Relaxed structures: NaBr

In NaBr, every Br atom was replaced by Cl or I. Each began in the structure of NaBr, and the atoms and the lattice relaxed within its symmetry.

NaBr (Fm-3m), relaxed in r2SCAN+D4 (VASP):
{"group": "Fm-3m", "cell": {"a": 5.907}, "sites": [["Br", "4b", 0, 0, 0.5], ["Na", "4a", 0, 0, 0]]}

NaBr (Fm-3m), relaxed in PW91 (SIESTA):
{"group": "Fm-3m", "cell": {"a": 6.03}, "sites": [["Br", "4b", 0, 0, 0.5], ["Na", "4a", 0, 0, 0]]}

NaCl (Fm-3m), relaxed in r2SCAN+D4 (VASP):
{"group": "Fm-3m", "cell": {"a": 5.554}, "sites": [["Cl", "4b", 0, 0, 0.5], ["Na", "4a", 0, 0, 0]]}

NaCl (Fm-3m), relaxed in PW91 (SIESTA):
{"group": "Fm-3m", "cell": {"a": 5.7}, "sites": [["Cl", "4b", 0, 0, 0.5], ["Na", "4a", 0, 0, 0]]}

NaI (Fm-3m), relaxed in r2SCAN+D4 (VASP):
{"group": "Fm-3m", "cell": {"a": 6.41}, "sites": [["I", "4b", 0, 0, 0.5], ["Na", "4a", 0, 0, 0]]}

NaI (Fm-3m), relaxed in PW91 (SIESTA):
{"group": "Fm-3m", "cell": {"a": 6.493}, "sites": [["I", "4b", 0, 0, 0.5], ["Na", "4a", 0, 0, 0]]}

NaCl (Fm-3m), held on the lattice of NaBr, relaxed in PBEsol (VASP):
{"group": "Fm-3m", "cell": {"a": 5.916}, "sites": [["Cl", "4b", 0, 0, 0.5], ["Na", "4a", 0, 0, 0]]}

NaCl (Fm-3m), held on the lattice of NaBr, relaxed in r2SCAN+D4 (VASP):
{"group": "Fm-3m", "cell": {"a": 5.907}, "sites": [["Cl", "4b", 0, 0, 0.5], ["Na", "4a", 0, 0, 0]]}

NaCl (Fm-3m), held on the lattice of NaBr, relaxed in PW91 (SIESTA):
{"group": "Fm-3m", "cell": {"a": 6.03}, "sites": [["Cl", "4b", 0, 0, 0.5], ["Na", "4a", 0, 0, 0]]}
